Relaxed structures: TaAl

A uniaxial stress strained TaAl along [001]. Positive strain is tensile. The atoms and the rest of the lattice relaxed, so that the only stress is the imposed one.

TaAl (P4/mmm), -1% uniaxial strain along [001], relaxed in PBEsol (VASP):
{"group": "P4/mmm", "cell": {"a": 2.811, "c": 4.129}, "sites": [["Al", "1a", 0, 0, 0], ["Ta", "1d", 0.5, 0.5, 0.5]]}

TaAl (P4/mmm), +1% uniaxial strain along [001], relaxed in PBEsol (VASP):
{"group": "P4/mmm", "cell": {"a": 2.796, "c": 4.213}, "sites": [["Al", "1a", 0, 0, 0], ["Ta", "1d", 0.5, 0.5, 0.5]]}

TaAl (P4/mmm), +2% uniaxial strain along [001], relaxed in PBEsol (VASP):
{"group": "P4/mmm", "cell": {"a": 2.789, "c": 4.254}, "sites": [["Al", "1a", 0, 0, 0], ["Ta", "1d", 0.5, 0.5, 0.5]]}

TaAl (P4/mmm), +2% uniaxial strain along [001], other dimensions held, relaxed in PBEsol (VASP):
{"group": "P4/mmm", "cell": {"a": 2.803, "c": 4.254}, "sites": [["Al", "1a", 0, 0, 0], ["Ta", "1d", 0.5, 0.5, 0.5]]}
